Relaxed structures: MgCd2Zn2Te5

One point defect at a time was put into MgCd2Zn2Te5: Zn vacancy (site 1 of 2); Te vacancy (next to 1 Mg and 3 Zn). The perfect cell has 30 atoms. Its lattice was held, and the atoms relaxed.

MgCd2Zn2Te5 (Cm), relaxed in PBEsol (our DFT code):
{"group": "Cm", "cell": {"a": 7.714, "b": 4.454, "c": 18.493, "beta": 97.99}, "sites": [["Cd", "2a", 0.1022, 0.5, 0.8064], ["Cd", "2a", 0.1987, 0, 0.5966], ["Mg", "2a", 0.4002, 0, 0.2006], ["Te", "2a", 0.0488, 0, 0.1463], ["Te", "2a", 0.153, 0.5, 0.9593], ["Te", "2a", 0.2497, 0, 0.749], ["Te", "2a", 0.3464, 0.5, 0.5398], ["Te", "2a", 0.4512, 0, 0.3531], ["Zn", "2a", 0.0007, 0, 0.0024], ["Zn", "2a", 0.299, 0.5, 0.3965]]}

MgCd2Zn2Te5 (Cm), relaxed in r2SCAN+rVV10 (our DFT code):
{"group": "Cm", "cell": {"a": 7.732, "b": 4.464, "c": 18.558, "beta": 97.98}, "sites": [["Cd", "2a", 0.3013, 0.5, 0.4036], ["Cd", "2a", 0.3976, 0, 0.1931], ["Mg", "2a", 0.0999, 0.5, 0.7996], ["Te", "2a", 0.0492, 0.5, 0.6478], ["Te", "2a", 0.1538, 0, 0.461], ["Te", "2a", 0.2503, 0.5, 0.2511], ["Te", "2a", 0.3468, 0, 0.0401], ["Te", "2a", 0.451, 0.5, 0.8529], ["Zn", "2a", 0.2013, 0, 0.6041], ["Zn", "2a", 0.499, 0.5, 0.9968]]}

MgCd2Zn2Te5 (Cm), relaxed in LDA (CP2K):
{"group": "Cm", "cell": {"a": 7.668, "b": 4.427, "c": 18.382, "beta": 97.99}, "sites": [["Cd", "2a", 0.1023, 0.5, 0.8067], ["Cd", "2a", 0.1988, 0, 0.5967], ["Mg", "2a", 0.4002, 0, 0.2006], ["Te", "2a", 0.0485, 0, 0.1457], ["Te", "2a", 0.1531, 0.5, 0.9596], ["Te", "2a", 0.2498, 0, 0.7493], ["Te", "2a", 0.3464, 0.5, 0.5396], ["Te", "2a", 0.4513, 0, 0.3535], ["Zn", "2a", 0.0005, 0, 0.0018], ["Zn", "2a", 0.299, 0.5, 0.3964]]}

A neutral Zn vacancy (site 1 of 2) in MgCd2Zn2Te5 (Cm), 30-atom cell, relaxed in PBEsol (our DFT code):
29
Lattice="-6.6805 -3.857 0 6.6805 -3.857 0 2.2268 1.2857 18.3134" pbc="T T T"
Zn -2.223 -3.859 0.001
Zn 2.227 -3.853 0.001
Te 0.003 -5.163 0.657
Te -2.215 -1.279 0.656
Te 2.211 -1.273 0.657
Cd 0.004 -5.118 3.418
Cd -2.248 -1.298 3.418
Cd 2.25 -1.295 3.418
Te 4.473 -2.58 4.549
Te 0.002 -2.55 4.549
Te -4.47 -2.581 4.559
Cd 0.001 -2.573 7.348
Cd 4.453 -2.57 7.348
Cd -4.45 -2.569 7.36
Te -2.222 -3.859 8.431
Te 2.227 -3.852 8.431
Te -0.002 -0.001 8.426
Zn -2.226 -3.856 11.086
Zn 2.228 -3.856 11.086
Zn 0 0 11.082
Te 0.007 -5.148 11.883
Te -2.233 -1.289 11.885
Te 2.226 -1.277 11.883
Mg 0.08 -5.193 14.744
Mg -2.314 -1.336 14.747
Mg 2.223 -1.191 14.744
Te -0.003 -2.574 15.626
Te 4.45 -2.573 15.626
Te -4.459 -2.574 15.923

A neutral Zn vacancy (site 1 of 2) in MgCd2Zn2Te5 (Cm), 30-atom cell, relaxed in r2SCAN+rVV10 (our DFT code):
29
Lattice="-6.6965 -3.8662 0 6.6965 -3.8662 0 2.2322 1.2887 18.378" pbc="T T T"
Te 0.003 -5.174 0.659
Te -2.221 -1.282 0.658
Te 2.217 -1.277 0.659
Cd 0.005 -5.133 3.428
Cd -2.249 -1.298 3.428
Cd 2.254 -1.296 3.428
Te -4.477 -2.585 4.584
Te 0.003 -2.558 4.576
Te 4.483 -2.584 4.576
Cd -4.46 -2.575 7.394
Cd 0.001 -2.58 7.383
Cd 4.463 -2.576 7.383
Te -2.228 -3.868 8.477
Te 2.233 -3.862 8.477
Te -0.001 -0.001 8.472
Zn -2.232 -3.866 11.136
Zn 2.232 -3.866 11.136
Zn -0.001 -0.001 11.132
Te 0.005 -5.16 11.935
Te -2.238 -1.292 11.937
Te 2.231 -1.282 11.935
Mg 0.058 -5.193 14.787
Mg -2.299 -1.327 14.791
Mg 2.228 -1.219 14.787
Te -0.003 -2.58 15.672
Te 4.46 -2.579 15.672
Te -4.47 -2.581 15.881
Zn 0.003 -2.579 18.368
Zn 4.465 -2.574 18.368

A neutral Zn vacancy (site 1 of 2) in MgCd2Zn2Te5 (Cm), 30-atom cell, relaxed in LDA (CP2K):
29
Lattice="-6.6411 -3.8342 0 6.6411 -3.8342 0 2.2137 1.2781 18.2031" pbc="T T T"
Zn -2.205 -3.836 0.014
Zn 2.216 -3.826 0.014
Te 0.007 -5.148 0.646
Te -2.188 -1.263 0.644
Te 2.187 -1.254 0.646
Cd 0.002 -5.092 3.396
Cd -2.233 -1.289 3.396
Cd 2.232 -1.286 3.396
Te -4.443 -2.565 4.527
Te 4.443 -2.564 4.517
Te 0.001 -2.538 4.517
Cd -4.427 -2.556 7.314
Cd -0.001 -2.561 7.301
Cd 4.423 -2.555 7.301
Te -2.212 -3.837 8.383
Te 2.213 -3.831 8.383
Te -0.006 -0.004 8.377
Zn -2.217 -3.83 11.018
Zn 2.216 -3.839 11.018
Zn -0.006 -0.004 11.014
Te 0.004 -5.119 11.796
Te -2.222 -1.283 11.817
Te 2.21 -1.271 11.796
Mg 0.092 -5.165 14.638
Mg 2.214 -1.172 14.638
Mg -2.299 -1.328 14.677
Te 0.007 -2.56 15.543
Te 4.428 -2.548 15.543
Te -4.435 -2.561 15.863

A neutral Te vacancy (next to 1 Mg and 3 Zn) in MgCd2Zn2Te5 (Cm), 30-atom cell, relaxed in PBEsol (our DFT code):
29
Lattice="-6.6805 -3.857 0 6.6805 -3.857 0 2.2268 1.2857 18.3134" pbc="T T T"
Te -0.062 -5.179 0.734
Te -2.297 -1.368 0.709
Te 2.12 -1.305 0.709
Cd -2.223 -1.341 3.541
Cd 2.181 -1.254 3.541
Cd 0.043 -5.118 3.578
Te 4.453 -2.572 4.515
Te -4.436 -2.578 4.711
Te 0.003 -2.553 4.711
Cd 4.62 -2.475 7.291
Cd -4.318 -2.59 7.568
Cd 0.052 -2.445 7.568
Te 2.367 -3.776 8.399
Te -2.068 -3.885 8.641
Te 6.735 -3.705 8.641
Zn 2.886 -3.476 10.92
Zn -1.813 -4.707 11.246
Zn 6.151 -3.074 11.246
Te -2.073 -1.329 11.836
Te 2.266 -1.131 11.836
Mg -0.244 -5.283 14.277
Mg 4.311 -5.193 14.595
Mg 2.112 -1.384 14.595
Te 2.006 -6.463 15.49
Te -0.141 -2.746 15.49
Te 4.35 -2.631 15.614
Zn -0.081 -2.669 18.166
Zn 8.782 -2.592 18.166
Zn 4.399 -2.603 18.26

A neutral Te vacancy (next to 1 Mg and 3 Zn) in MgCd2Zn2Te5 (Cm), 30-atom cell, relaxed in r2SCAN+rVV10 (our DFT code):
29
Lattice="-6.6965 -3.8662 0 6.6965 -3.8662 0 2.2322 1.2887 18.378" pbc="T T T"
Te -0.064 -5.192 0.727
Te -2.302 -1.371 0.701
Te 2.126 -1.309 0.701
Cd -2.232 -1.352 3.544
Cd 2.177 -1.256 3.544
Cd 0.041 -5.131 3.583
Te 4.457 -2.582 4.524
Te -4.452 -2.586 4.731
Te -0.002 -2.562 4.731
Cd 4.628 -2.483 7.309
Cd -4.33 -2.603 7.599
Cd 0.046 -2.448 7.599
Te 2.364 -3.79 8.438
Te -2.076 -3.9 8.677
Te 6.746 -3.714 8.677
Zn 2.859 -3.505 10.966
Zn -1.805 -4.721 11.286
Zn 6.17 -3.069 11.286
Te -2.089 -1.314 11.894
Te 2.282 -1.152 11.894
Mg -0.222 -5.283 14.371
Mg 4.331 -5.197 14.646
Mg 2.129 -1.383 14.646
Te 2.031 -6.479 15.538
Te -0.131 -2.734 15.538
Te 4.367 -2.634 15.66
Zn -0.08 -2.674 18.222
Zn 8.805 -2.598 18.222
Zn 4.408 -2.61 18.313

A neutral Te vacancy (next to 1 Mg and 3 Zn) in MgCd2Zn2Te5 (Cm), 30-atom cell, relaxed in LDA (CP2K):
29
Lattice="-6.6411 -3.8342 0 6.6411 -3.8342 0 2.2137 1.2781 18.2031" pbc="T T T"
Te -0.059 -5.146 0.721
Te -2.284 -1.365 0.697
Te 2.104 -1.295 0.697
Cd -2.212 -1.336 3.514
Cd 2.165 -1.247 3.514
Cd 0.042 -5.088 3.55
Te 4.425 -2.557 4.488
Te -4.411 -2.564 4.688
Te 0.001 -2.538 4.688
Cd 4.598 -2.458 7.252
Cd -4.292 -2.575 7.53
Cd 0.052 -2.43 7.53
Te 2.356 -3.752 8.358
Te -2.051 -3.864 8.613
Te 6.696 -3.679 8.613
Zn 2.851 -3.466 10.868
Zn -1.804 -4.677 11.201
Zn 6.116 -3.058 11.201
Te -2.06 -1.324 11.766
Te 2.25 -1.122 11.766
Mg -0.246 -5.254 14.072
Mg 4.289 -5.157 14.523
Mg 2.106 -1.375 14.523
Te 1.981 -6.414 15.391
Te -0.137 -2.746 15.391
Te 4.349 -2.601 15.517
Zn -0.081 -2.662 18.052
Zn 4.379 -2.584 18.149
Zn 8.723 -2.574 18.052
